Relaxed structures: Cd2Zn4STe5

One point defect at a time was put into Cd2Zn4STe5: Cd vacancy (next to 1 S and 3 Te); S-on-Te antisite (site 4 of 5). The perfect cell has 24 atoms. Its lattice was held, and the atoms relaxed.

Cd2Zn4STe5 (P1), relaxed in PBEsol+D3(BJ) (SIESTA):
24
Lattice="-2.4498 4.2606 6.9609 2.4492 4.2602 -6.9609 -11.0267 -2.1295 -0.0015" pbc="T T T"
Zn -3.527 2.131 -5.143
Cd -0.16 4.261 -5.105
Te -4.853 4.261 -4.38
Te -8.531 2.129 -4.281
Cd -1.227 2.129 -1.964
Cd -1.228 6.39 -1.964
Zn -4.967 4.263 -1.792
Zn -8.506 2.129 -1.675
Te -9.732 -0.001 -0.854
Te -2.554 -0.001 -0.895
Te -9.733 4.259 -0.854
Te -2.555 4.26 -0.895
Te -6.08 2.133 -0.809
Te -6.081 6.393 -0.809
Zn -9.793 -0.001 1.745
Zn -9.793 4.259 1.745
Zn -5.976 2.132 1.818
Cd -2.61 4.262 1.856
S -3.785 2.131 2.519
S -3.785 6.392 2.519
Te -7.303 4.262 2.581
Te -10.98 2.129 2.68
Zn -7.416 4.264 5.169
Zn -10.956 2.129 5.286

A neutral Cd vacancy (next to 1 S and 3 Te) in Cd2Zn4STe5 (P1), 24-atom cell, relaxed in PBEsol (GPAW):
23
Lattice="-2.4783 4.302 7.0257 2.4778 4.3018 -7.0257 -11.1753 -2.1503 -0.0086" pbc="T T T"
Cd -0.254 4.236 -5.245
S -1.382 2.153 -4.397
Te -4.916 4.286 -4.409
Te -8.692 2.157 -4.337
Cd -1.372 6.447 -1.871
Zn -4.885 0.038 -1.77
Zn -4.913 4.269 -1.76
Zn -8.699 2.077 -1.69
Te -2.424 0.311 -0.987
Te -2.443 3.988 -0.984
Te -10.049 -0.014 -0.879
Te -9.873 4.311 -0.869
Te -6.114 6.467 -0.866
Te -6.198 2.139 -0.829
Zn -9.896 0.001 1.736
Zn -6.053 2.15 1.849
Zn -9.919 4.303 1.783
Cd -2.735 4.369 1.785
Zn -5.98 6.459 1.812
S -3.853 2.149 2.595
Te -7.392 4.321 2.608
Te -11.167 2.147 2.684
Zn -11.113 2.227 5.337

A neutral Cd vacancy (next to 1 S and 3 Te) in Cd2Zn4STe5 (P1), 24-atom cell, relaxed in PBEsol+D3(BJ) (SIESTA):
23
Lattice="-2.4498 4.2606 6.9609 2.4492 4.2602 -6.9609 -11.0267 -2.1295 -0.0015" pbc="T T T"
Cd -0.292 4.153 -5.216
Zn -3.409 2.134 -5.111
Te -4.866 4.24 -4.375
Te -8.595 2.143 -4.308
S -1.343 2.137 -4.191
Cd -1.387 6.383 -1.898
Zn -4.773 0.039 -1.746
Zn -8.618 2.056 -1.686
Zn -4.817 4.214 -1.74
Te -2.309 0.367 -0.991
Te -2.345 3.902 -0.976
Te -10.002 -0.018 -0.913
Te -9.756 4.28 -0.861
Te -6.127 2.107 -0.824
Te -5.993 6.404 -0.821
Zn -9.797 0.007 1.686
Zn -5.959 2.123 1.835
Zn -9.808 4.262 1.769
Cd -2.741 4.368 1.77
S -3.778 2.125 2.541
Te -7.296 4.276 2.585
Te -11.034 2.124 2.67
Zn -10.957 2.219 5.306

A neutral S-on-Te antisite (site 4 of 5) in Cd2Zn4STe5 (P1), 24-atom cell, relaxed in PBEsol (GPAW):
24
Lattice="-2.4783 4.302 7.0257 2.4778 4.3018 -7.0257 -11.1753 -2.1503 -0.0086" pbc="T T T"
Zn -3.605 2.153 -5.216
Cd -0.134 4.302 -5.149
Te -4.917 4.303 -4.398
Te -8.612 2.152 -4.294
Cd -1.323 6.438 -1.988
Cd -1.184 2.17 -1.936
Zn -5.113 0.158 -1.733
Zn -5.129 4.141 -1.736
Zn -8.398 2.165 -1.634
Te -9.782 0.037 -0.87
Te -2.624 0.036 -0.913
Te -9.867 4.263 -0.903
Te -2.659 4.267 -0.916
S -6.171 2.152 -0.832
Te -6.157 6.45 -0.841
Zn -6.104 2.152 1.644
Zn -9.9 4.311 1.737
Zn -9.891 -0.007 1.758
Cd -2.633 4.304 1.863
S -3.896 2.148 2.498
Te -7.401 4.304 2.622
S -3.848 6.457 2.566
Te -11.121 2.151 2.687
Zn -11.097 2.135 5.332

A neutral S-on-Te antisite (site 4 of 5) in Cd2Zn4STe5 (P1), 24-atom cell, relaxed in PBEsol+D3(BJ) (SIESTA):
24
Lattice="-2.4498 4.2606 6.9609 2.4492 4.2602 -6.9609 -11.0267 -2.1295 -0.0015" pbc="T T T"
Zn -3.531 2.129 -5.155
Cd -0.118 4.263 -5.082
Te -4.839 4.265 -4.356
Te -8.482 2.133 -4.224
Cd -1.352 6.371 -2.009
Cd -1.161 2.147 -1.941
Zn -5.064 0.169 -1.72
Zn -5.076 4.081 -1.721
Zn -8.27 2.16 -1.587
Te -9.648 0.046 -0.851
Te -2.59 0.04 -0.895
Te -9.773 4.215 -0.9
Te -2.623 4.215 -0.891
S -6.079 2.129 -0.81
Te -6.064 6.383 -0.828
Zn -6.007 2.13 1.609
Zn -9.773 -0.004 1.748
Zn -9.782 4.274 1.712
Cd -2.598 4.266 1.869
S -3.836 2.128 2.453
S -3.78 6.399 2.534
Te -7.3 4.254 2.594
Te -10.966 2.137 2.684
Zn -10.967 2.106 5.308
